BiSO (I4/mmm)

The starting structure is a calculated one from the Alexandria database (agm003598143).

Method
Our DFT code relaxed the cell in r2SCAN, with our DFT code's soft PAW datasets, plane waves to 500 eV, Gaussian smearing of 0.02 eV. That geometry also served for the hybrid HSE06 (our DFT code) and the hybrid HSEsol+SOC (our DFT code). A copy was also relaxed with PBEsol (our DFT code).

Computing times, on virtual CPUs of a shared Intel Xeon server
Method | k-points | One run
r2SCAN (our DFT code) | 7×7×7 | 37 s on 1 CPU
r2SCAN (VASP) | 7×7×7 | not given
PBEsol (our DFT code) | 7×7×7 | 34 s on 1 CPU
r2SCAN+D3(BJ)-ATM (our DFT code) | 7×7×7 | 28 s on 1 CPU
HSE06 (our DFT code) | 4×4×4 | 63 s on 1 CPU
HSEsol+SOC (our DFT code) | 4×4×4 | 5.1 min on 2 CPUs
HSE06 (VASP) | 4×4×4 | not given
One run is the wall time to compute the 6-atom cell from scratch, at fixed geometry with those k-points, plus any analysis of its bands, orbitals and charges, which differs between methods. Semilocal runs correct the energies, forces and stresses of HSE06 (our DFT code), HSEsol+SOC (our DFT code) and HSE06 (VASP) for a coarse k-mesh, and a single run's time leaves them out.

The formation energy's elemental references include the S8 molecule. HSEsol is HSE06's screened hybrid on PBEsol in place of PBE. The HSE06 k-mesh is coarse, which can put its gap about 0.1 eV off.

Structure
The crystal is tetragonal (I4/mmm). Its primitive cell in extended XYZ format, in Å:
6
Lattice="0 -3.9292 0 -3.9292 0 0 -1.9646 1.9646 -7.3444" pbc="T T T"
O -1.965 0 -3.672
O -3.929 -1.965 -3.672
S -1.965 -1.965 -1.034
S -3.929 0 -6.31
Bi -1.965 -1.965 -4.942
Bi -3.929 0 -2.403

Bi has 4 O at 2.34 Å.

Stability
At 0 K, PBEsol finds no imaginary vibration at the zone centre.

Properties
Property | Method and value
Band gap (eV) | r2SCAN gives 0.65, HSE06 gives 1.10, PBEsol gives 0.26, HSEsol+SOC gives 0.83
Formation energy (eV/atom) | r2SCAN gives −0.879, PBEsol gives −0.861
Volume per atom (Å³) | r2SCAN gives 18.90, PBEsol gives 18.52
Bulk modulus (GPa) | PBEsol gives 80
Harmonic-mean electron mass (m_e) | r2SCAN gives 0.347, HSE06 gives 0.341, HSEsol+SOC gives 0.351
Harmonic-mean hole mass (m_e) | r2SCAN gives 0.32, HSE06 gives 0.34, HSEsol+SOC gives 0.29

In r2SCAN the gap is indirect; the valence edge is mainly S p; the conduction edge is mainly Bi p.